Relaxed structures: MnGa4

Hydrostatic pressure was applied to MnGa4. The atoms and the lattice relaxed at each pressure.

MnGa4 (Im-3m), spin-polarized, relaxed in rMS-RPBEl (VASP):
{"group": "Im-3m", "cell": {"a": 5.574}, "sites": [["Ga", "8c", 0.25, 0.25, 0.25], ["Mn", "2a", 0, 0, 0]]}

MnGa4 (Im-3m), spin-polarized, relaxed in vdW-DF2 (SIESTA):
{"group": "Im-3m", "cell": {"a": 5.845}, "sites": [["Ga", "8c", 0.25, 0.25, 0.25], ["Mn", "2a", 0, 0, 0]]}

MnGa4 (Im-3m), at 2 GPa, spin-polarized, relaxed in r2SCAN (our DFT code):
{"group": "Im-3m", "cell": {"a": 5.532}, "sites": [["Ga", "8c", 0.25, 0.25, 0.25], ["Mn", "2a", 0, 0, 0]]}

MnGa4 (Im-3m), at 2 GPa, spin-polarized, relaxed in PBEsol (our DFT code):
{"group": "Im-3m", "cell": {"a": 5.482}, "sites": [["Ga", "8c", 0.25, 0.25, 0.25], ["Mn", "2a", 0, 0, 0]]}

MnGa4 (Im-3m), at 2 GPa, spin-polarized, relaxed in LDA (GPAW):
{"group": "Im-3m", "cell": {"a": 5.434}, "sites": [["Ga", "8c", 0.25, 0.25, 0.25], ["Mn", "2a", 0, 0, 0]]}

MnGa4 (Im-3m), at 2 GPa, spin-polarized, relaxed in rMS-RPBEl (VASP):
{"group": "Im-3m", "cell": {"a": 5.524}, "sites": [["Ga", "8c", 0.25, 0.25, 0.25], ["Mn", "2a", 0, 0, 0]]}

MnGa4 (Im-3m), at 2 GPa, spin-polarized, relaxed in rSCAN (GPAW):
{"group": "Im-3m", "cell": {"a": 5.525}, "sites": [["Ga", "8c", 0.25, 0.25, 0.25], ["Mn", "2a", 0, 0, 0]]}

MnGa4 (Im-3m), at 2 GPa, spin-polarized, relaxed in HSE06 (our DFT code):
{"group": "Im-3m", "cell": {"a": 5.607}, "sites": [["Ga", "8c", 0.25, 0.25, 0.25], ["Mn", "2a", 0, 0, 0]]}

MnGa4 (Im-3m), at 4 GPa, spin-polarized, relaxed in r2SCAN (our DFT code):
{"group": "Im-3m", "cell": {"a": 5.496}, "sites": [["Ga", "8c", 0.25, 0.25, 0.25], ["Mn", "2a", 0, 0, 0]]}

MnGa4 (Im-3m), at 4 GPa, spin-polarized, relaxed in PBEsol (our DFT code):
{"group": "Im-3m", "cell": {"a": 5.451}, "sites": [["Ga", "8c", 0.25, 0.25, 0.25], ["Mn", "2a", 0, 0, 0]]}

MnGa4 (Im-3m), at 4 GPa, spin-polarized, relaxed in LDA (GPAW):
{"group": "Im-3m", "cell": {"a": 5.406}, "sites": [["Ga", "8c", 0.25, 0.25, 0.25], ["Mn", "2a", 0, 0, 0]]}

MnGa4 (Im-3m), at 4 GPa, spin-polarized, relaxed in rMS-RPBEl (VASP):
{"group": "Im-3m", "cell": {"a": 5.485}, "sites": [["Ga", "8c", 0.25, 0.25, 0.25], ["Mn", "2a", 0, 0, 0]]}

MnGa4 (Im-3m), at 4 GPa, spin-polarized, relaxed in rSCAN (GPAW):
{"group": "Im-3m", "cell": {"a": 5.491}, "sites": [["Ga", "8c", 0.25, 0.25, 0.25], ["Mn", "2a", 0, 0, 0]]}

MnGa4 (Im-3m), at 4 GPa, spin-polarized, relaxed in HSE06 (our DFT code):
{"group": "Im-3m", "cell": {"a": 5.56}, "sites": [["Ga", "8c", 0.25, 0.25, 0.25], ["Mn", "2a", 0, 0, 0]]}

MnGa4 (Im-3m), at 8 GPa, spin-polarized, relaxed in r2SCAN (our DFT code):
{"group": "Im-3m", "cell": {"a": 5.434}, "sites": [["Ga", "8c", 0.25, 0.25, 0.25], ["Mn", "2a", 0, 0, 0]]}

MnGa4 (Im-3m), at 8 GPa, spin-polarized, relaxed in PBEsol (our DFT code):
{"group": "Im-3m", "cell": {"a": 5.395}, "sites": [["Ga", "8c", 0.25, 0.25, 0.25], ["Mn", "2a", 0, 0, 0]]}

MnGa4 (Im-3m), at 8 GPa, spin-polarized, relaxed in LDA (GPAW):
{"group": "Im-3m", "cell": {"a": 5.356}, "sites": [["Ga", "8c", 0.25, 0.25, 0.25], ["Mn", "2a", 0, 0, 0]]}

MnGa4 (Im-3m), at 8 GPa, spin-polarized, relaxed in rMS-RPBEl (VASP):
{"group": "Im-3m", "cell": {"a": 5.428}, "sites": [["Ga", "8c", 0.25, 0.25, 0.25], ["Mn", "2a", 0, 0, 0]]}

MnGa4 (Im-3m), at 8 GPa, spin-polarized, relaxed in rSCAN (GPAW):
{"group": "Im-3m", "cell": {"a": 5.432}, "sites": [["Ga", "8c", 0.25, 0.25, 0.25], ["Mn", "2a", 0, 0, 0]]}

MnGa4 (Im-3m), at 8 GPa, spin-polarized, relaxed in HSE06 (our DFT code):
{"group": "Im-3m", "cell": {"a": 5.485}, "sites": [["Ga", "8c", 0.25, 0.25, 0.25], ["Mn", "2a", 0, 0, 0]]}

MnGa4 (Im-3m), at 8 GPa, spin-polarized, relaxed in vdW-DF2 (SIESTA):
{"group": "Im-3m", "cell": {"a": 5.626}, "sites": [["Ga", "8c", 0.25, 0.25, 0.25], ["Mn", "2a", 0, 0, 0]]}
